Nb6PbSn (Pm-3)

The starting structure is that of Nb3Sn (Pm-3n), with 1/2 of the Sn replaced by Pb in one ordered arrangement.

VASP relaxed the cell in PBE, with PBE PAW potentials (Nb_sv, Sn_d, Pb_d), a 450 eV cutoff, Gaussian smearing of 0.1 eV. A copy was also relaxed with the machine-learned potential PET-OMAD-S.

Computing times, on virtual CPUs of a shared server
Method | k-points | One run
PBE (VASP) | 7×7×7 | 2.2 min on 1 CPU
SCAN (VASP) | 7×7×7 | 6.3 min on 2 CPUs
PET-OMAD-S | n/a | under 1 s on 1 CPU
One run is the wall time to compute the 8-atom cell from scratch, at fixed geometry with those k-points, plus any analysis of its bands, orbitals and charges, which differs between methods.

The density of states is a broadened average over interpolated bands, and can be 20% or more from the value at the Fermi level itself.

{"space_group": "Pm-3 (No. 200)", "abc_angstrom": [5.342, 5.342, 5.342], "angles": [90, 90, 90], "sites": [["Nb", "6g", 0, 0.2446, 0.5], ["Sn", "1a", 0, 0, 0], ["Pb", "1b", 0.5, 0.5, 0.5]]}

At 0 K, PET-OMAD-S finds no imaginary vibration in a supercell of 64 atoms.

Method | Formation energy (eV/atom) | Volume per atom (Å³) | Bulk modulus (GPa) | Density of states at E_F (states/eV per atom)
PBE | −0.031 | 19.05 | n/a | 1.38
PET-OMAD-S | −0.069 | 18.44 | 152 | n/a

It has no band gap in PBE, and the states at the Fermi level are mainly Nb d.